Monoclinic TaPt2Se3Te3 from first principles

The starting structure is that of PtSe2 (P-3m1), with 1/2 of the Se replaced by Te and 1/3 of the Pt replaced by Ta in one ordered arrangement.

Structure relaxed by r2SCAN+D3(BJ) in our DFT code. Also run on that structure: the hybrid HISS (our DFT code). Relaxed separately: the hybrid HSE06+D3(BJ) (our DFT code) and rVV10 (our DFT code).

Computing times, on virtual CPUs of a shared AMD EPYC server
Method | k-points | One run
r2SCAN+D3(BJ) (our DFT code) | 8×5×8 | 3.1 min on 2 CPUs
r2SCAN+D3(BJ) (GPAW) | 8×5×8 | not given
rVV10 (our DFT code) | 8×5×8 | 3.2 min on 1 CPU
TM (VASP) | 8×5×8 | not given
r2SCAN+D3(BJ)-ATM+SOC (our DFT code) | 8×5×8 | 3.6 min on 6 CPUs
HISS (our DFT code) | 8×5×8 | 2.5 min on 12 CPUs
HSE06+D3(BJ) (our DFT code) | 8×5×8 | 2.3 min on 12 CPUs
One run is the wall time to compute the 9-atom cell from scratch, at fixed geometry with those k-points, plus any analysis of its bands, orbitals and charges, which differs between methods.

HSE06+D3(BJ) (our DFT code): In tests on layered crystals, this functional made a layer's own lattice about 1% too small, and put the layers about 3% too close. HSE06+D3(BJ) tends to make a metal's bands too wide and its moments too large, so a GGA is often nearer to measurement. HISS tends to make a metal's bands too wide and its moments too large, so a GGA is often nearer to measurement. HISS is a doubly range-separated hybrid on PBE, with exact exchange only at middle range. The density of states is a broadened average over interpolated bands, and can be 20% or more from the value at the Fermi level itself. The k-mesh alone can make changes of about 3% in the density of states, so its trend here is hardly resolved.

The crystal is monoclinic (Cm). Its primitive cell in POSCAR format:
TaPt2Se3Te3
1.0
0 3.7672 0
0.0363 0 6.2178
9.532 -1.8836 0.0695
Se Te Ta Pt
3 3 1 2
Direct
0.444 0.1966 0.888
0.2204 0.7547 0.4409
0.113 0.2063 0.2259
0.8856 0.7552 0.7713
0.777 0.325 0.554
0.5647 0.7525 0.1294
0.3145 0.0202 0.6291
0.0025 0.9828 0.005
0.6782 0.0067 0.3564

Method | Formation energy (eV/atom) | Volume per atom (Å³) | Density of states at E_F (states/eV per atom)
r2SCAN+D3(BJ) | −0.406 | 24.81 | 0.46
HSE06+D3(BJ) | −0.412 | 22.75 | 0.39
rVV10 | −0.302 | 25.86 | 0.52
HISS | n/a | n/a | 0.37

It has no band gap in r2SCAN+D3(BJ). It has none in HISS or HSE06+D3(BJ) either.